Relaxed structures: SnGeO4

Biaxial strain was applied to SnGeO4 in the (010) plane. Positive strain is tensile. Indices refer to the conventional cell of the ordered crystal (Cmmm). On the tetragonal axes of the simpler crystal in which Ge and Sn aren't told apart, (010) is of the type {110}. The atoms and the rest of the lattice relaxed, so that the only stress is the imposed one.

SnGeO4 (Cmmm), -3% biaxial strain in the (010) plane, relaxed in PBE (VASP):
{"group": "Cmmm", "cell": {"a": 6.331, "b": 6.696, "c": 2.994}, "sites": [["Ge", "2a", 0, 0, 0], ["O", "4g", 0.2088, 0.5, 0], ["O", "4j", 0, 0.1839, 0.5], ["Sn", "2c", 0, 0.5, 0.5]]}

SnGeO4 (Cmmm), -1.5% biaxial strain in the (010) plane, relaxed in PBE (VASP):
{"group": "Cmmm", "cell": {"a": 6.429, "b": 6.669, "c": 3.04}, "sites": [["Ge", "2a", 0, 0, 0], ["O", "4g", 0.2081, 0.5, 0], ["O", "4j", 0, 0.1833, 0.5], ["Sn", "2c", 0, 0.5, 0.5]]}

SnGeO4 (Cmmm), +1.5% biaxial strain in the (010) plane, relaxed in PBE (VASP):
{"group": "Cmmm", "cell": {"a": 6.623, "b": 6.625, "c": 3.133}, "sites": [["Ge", "2a", 0, 0, 0], ["O", "4h", 0.1824, 0, 0.5], ["O", "4i", 0, 0.2932, 0], ["Sn", "2c", 0, 0.5, 0.5]]}

SnGeO4 (Cmmm), +3% biaxial strain in the (010) plane, relaxed in PBE (VASP):
{"group": "Cmmm", "cell": {"a": 6.604, "b": 6.723, "c": 3.179}, "sites": [["Ge", "2a", 0, 0, 0], ["O", "4h", 0.1821, 0, 0.5], ["O", "4i", 0, 0.2938, 0], ["Sn", "2c", 0, 0.5, 0.5]]}

SnGeO4 (Cmmm), +3% biaxial strain in the (010) plane, relaxed in r2SCAN (VASP):
{"group": "Cmmm", "cell": {"a": 6.503, "b": 6.635, "c": 3.141}, "sites": [["Ge", "2a", 0, 0, 0], ["O", "4h", 0.1826, 0, 0.5], ["O", "4i", 0, 0.2926, 0], ["Sn", "2c", 0, 0.5, 0.5]]}

SnGeO4 (Cmmm), +3% biaxial strain in the (010) plane, other dimensions held, relaxed in PBE (VASP):
{"group": "Cmmm", "cell": {"a": 6.645, "b": 6.723, "c": 3.179}, "sites": [["Ge", "2a", 0, 0, 0], ["O", "4h", 0.182, 0, 0.5], ["O", "4i", 0, 0.2941, 0], ["Sn", "2c", 0, 0.5, 0.5]]}
